Crystal record: Li4SrSb2 (R-3m)

Li4SrSb2 was modelled from Li4SrP2 (R-3m) by replacing P by Sb.

VASP relaxed the cell in r2SCAN, with PBE PAW potentials (Li_sv, Sr_sv, Sb), a 520 eV cutoff, Gaussian smearing of 0.02 eV. A copy was also relaxed with the hybrid HSE06 (VASP).

Computing times, on virtual CPUs of a shared Intel Xeon server
Method | k-points | One run
r2SCAN (VASP) | 7×7×7 | not given
r2SCAN+D3(BJ) (GPAW) | 7×7×7 | 14 min on 2 CPUs
SCAN0 (VASP) | 4×4×4 | not given
HSE06 (VASP) | 4×4×4 | not given
One run is the wall time to compute the 7-atom cell from scratch, at fixed geometry with those k-points, plus any analysis of its bands, orbitals and charges, which differs between methods. Semilocal runs correct the energies, forces and stresses of HSE06 (VASP) for a coarse k-mesh, and a single run's time leaves them out.

Spin-orbit coupling is left out of the gap, though the crystal holds Sb. A mobility here is the drift mobility that phonons alone allow, with no impurities, defects or alloy disorder; a Hall mobility can be 0.6 to 2 times that. It is from the Boltzmann equation at the r2SCAN geometry, with bands fitted to a separate HSE06 run and spin–orbit coupling added. The phonons and couplings are PBEsol's, as the program for them takes no meta-GGA. The phonons are adjusted to match the speeds of sound and zone-centre vibrations of r2SCAN (VASP), and PBEsol's permittivity is lowered by a rule tuned to measured ones. In tests with r2SCAN the mobility was 0.7 to 1.2 times the highest measured one for the purest crystals (Si, Ge, GaAs and InP). Across 33 crystals this ratio was typically 1.3, as it was with PBEsol, and between 0.8 and 5 in four cases out of five. A change of under about 10% can be numerical. The HSE06 k-mesh is coarse, which can put its gap about 0.05 eV off.

Property | r2SCAN | HSE06
Band gap (eV) | 1.04 | 1.15
Formation energy (eV/atom) | −0.929 | −0.886
Volume per atom (Å³) | 23.26 | 23.01
Electron mobility at 300 K (mean over directions), in cm²/(V s) | 75.6 | n/a

In r2SCAN the gap is indirect; the valence edge is mainly Sb p. SCAN0 typically makes a semiconductor's gap 0.7 eV too wide. The hybrid SCAN0 in the program VASP disagrees on the band gap, giving 2.05 eV. Local-orbital LDA in the program SIESTA disagrees on the band gap, giving 0.53 eV. SCAN+rVV10 in the program VASP has no result, as its relaxation didn't settle in 14 steps.

At 0 K, r2SCAN finds no imaginary vibration at the zone centre.

data_Li4SrSb2
_symmetry_space_group_name_H-M 'R-3m'
_symmetry_Int_Tables_number 166
_cell_length_a 4.712
_cell_length_b 4.712
_cell_length_c 25.411
_cell_angle_alpha 90
_cell_angle_beta 90
_cell_angle_gamma 120
loop_
_atom_site_label
_atom_site_fract_x
_atom_site_fract_y
_atom_site_fract_z
Li1 0 0 0.136
Li2 0 0 0.4276
Sb1 0 0 0.2479
Sr1 0 0 0